Relaxed structures: ZrCu2Sn

Biaxial strain was applied to ZrCu2Sn in the (0001) plane. Positive strain is tensile. Indices refer to the conventional cell of the ordered crystal (P63/mmc). The atoms and the rest of the lattice relaxed, so that the only stress is the imposed one.

ZrCu2Sn (P63/mmc), relaxed in PBEsol (VASP):
{"group": "P6_3/mmc", "cell": {"a": 4.281, "c": 8.314}, "sites": [["Cu", "4f", "1/3", "2/3", 0.602], ["Sn", "2a", 0, 0, 0], ["Zr", "2c", "1/3", "2/3", 0.25]]}

ZrCu2Sn (P63/mmc), relaxed in SOGGA (VASP):
{"group": "P6_3/mmc", "cell": {"a": 4.272, "c": 8.262}, "sites": [["Cu", "4f", "1/3", "2/3", 0.601], ["Sn", "2a", 0, 0, 0], ["Zr", "2c", "1/3", "2/3", 0.25]]}

ZrCu2Sn (P63/mmc), -1.2% biaxial strain in the (0001) plane, relaxed in r2SCAN (VASP):
{"group": "P6_3/mmc", "cell": {"a": 4.245, "c": 8.527}, "sites": [["Cu", "4f", "1/3", "2/3", 0.6036], ["Sn", "2a", 0, 0, 0], ["Zr", "2c", "1/3", "2/3", 0.25]]}

ZrCu2Sn (P63/mmc), -1.2% biaxial strain in the (0001) plane, relaxed in PBEsol (VASP):
{"group": "P6_3/mmc", "cell": {"a": 4.229, "c": 8.401}, "sites": [["Cu", "4f", "1/3", "2/3", 0.6028], ["Sn", "2a", 0, 0, 0], ["Zr", "2c", "1/3", "2/3", 0.25]]}

ZrCu2Sn (P63/mmc), -1.2% biaxial strain in the (0001) plane, relaxed in SOGGA (VASP):
{"group": "P6_3/mmc", "cell": {"a": 4.221, "c": 8.346}, "sites": [["Cu", "4f", "1/3", "2/3", 0.6017], ["Sn", "2a", 0, 0, 0], ["Zr", "2c", "1/3", "2/3", 0.25]]}

ZrCu2Sn (P63/mmc), -2.4% biaxial strain in the (0001) plane, relaxed in r2SCAN (VASP):
{"group": "P6_3/mmc", "cell": {"a": 4.193, "c": 8.627}, "sites": [["Cu", "4f", "1/3", "2/3", 0.6045], ["Sn", "2a", 0, 0, 0], ["Zr", "2c", "1/3", "2/3", 0.25]]}

ZrCu2Sn (P63/mmc), -2.4% biaxial strain in the (0001) plane, relaxed in PBEsol (VASP):
{"group": "P6_3/mmc", "cell": {"a": 4.178, "c": 8.502}, "sites": [["Cu", "4f", "1/3", "2/3", 0.6036], ["Sn", "2a", 0, 0, 0], ["Zr", "2c", "1/3", "2/3", 0.25]]}

ZrCu2Sn (P63/mmc), -2.4% biaxial strain in the (0001) plane, relaxed in SOGGA (VASP):
{"group": "P6_3/mmc", "cell": {"a": 4.17, "c": 8.441}, "sites": [["Cu", "4f", "1/3", "2/3", 0.6025], ["Sn", "2a", 0, 0, 0], ["Zr", "2c", "1/3", "2/3", 0.25]]}

ZrCu2Sn (P63/mmc), -3.6% biaxial strain in the (0001) plane, relaxed in r2SCAN (VASP):
{"group": "P6_3/mmc", "cell": {"a": 4.142, "c": 8.734}, "sites": [["Cu", "4f", "1/3", "2/3", 0.6056], ["Sn", "2a", 0, 0, 0], ["Zr", "2c", "1/3", "2/3", 0.25]]}

ZrCu2Sn (P63/mmc), -3.6% biaxial strain in the (0001) plane, relaxed in PBEsol (VASP):
{"group": "P6_3/mmc", "cell": {"a": 4.127, "c": 8.61}, "sites": [["Cu", "4f", "1/3", "2/3", 0.6047], ["Sn", "2a", 0, 0, 0], ["Zr", "2c", "1/3", "2/3", 0.25]]}

ZrCu2Sn (P63/mmc), -3.6% biaxial strain in the (0001) plane, relaxed in SOGGA (VASP):
{"group": "P6_3/mmc", "cell": {"a": 4.119, "c": 8.547}, "sites": [["Cu", "4f", "1/3", "2/3", 0.6034], ["Sn", "2a", 0, 0, 0], ["Zr", "2c", "1/3", "2/3", 0.25]]}

ZrCu2Sn (P63/mmc), -3.6% biaxial strain in the (0001) plane, other dimensions held, relaxed in r2SCAN (VASP):
{"group": "P6_3/mmc", "cell": {"a": 4.142, "c": 8.438}, "sites": [["Cu", "4f", "1/3", "2/3", 0.6031], ["Sn", "2a", 0, 0, 0], ["Zr", "2c", "1/3", "2/3", 0.25]]}

ZrCu2Sn (P63/mmc), -3.6% biaxial strain in the (0001) plane, other dimensions held, relaxed in PBEsol (VASP):
{"group": "P6_3/mmc", "cell": {"a": 4.127, "c": 8.314}, "sites": [["Cu", "4f", "1/3", "2/3", 0.6024], ["Sn", "2a", 0, 0, 0], ["Zr", "2c", "1/3", "2/3", 0.25]]}

ZrCu2Sn (P63/mmc), -3.6% biaxial strain in the (0001) plane, other dimensions held, relaxed in SOGGA (VASP):
{"group": "P6_3/mmc", "cell": {"a": 4.119, "c": 8.262}, "sites": [["Cu", "4f", "1/3", "2/3", 0.6014], ["Sn", "2a", 0, 0, 0], ["Zr", "2c", "1/3", "2/3", 0.25]]}
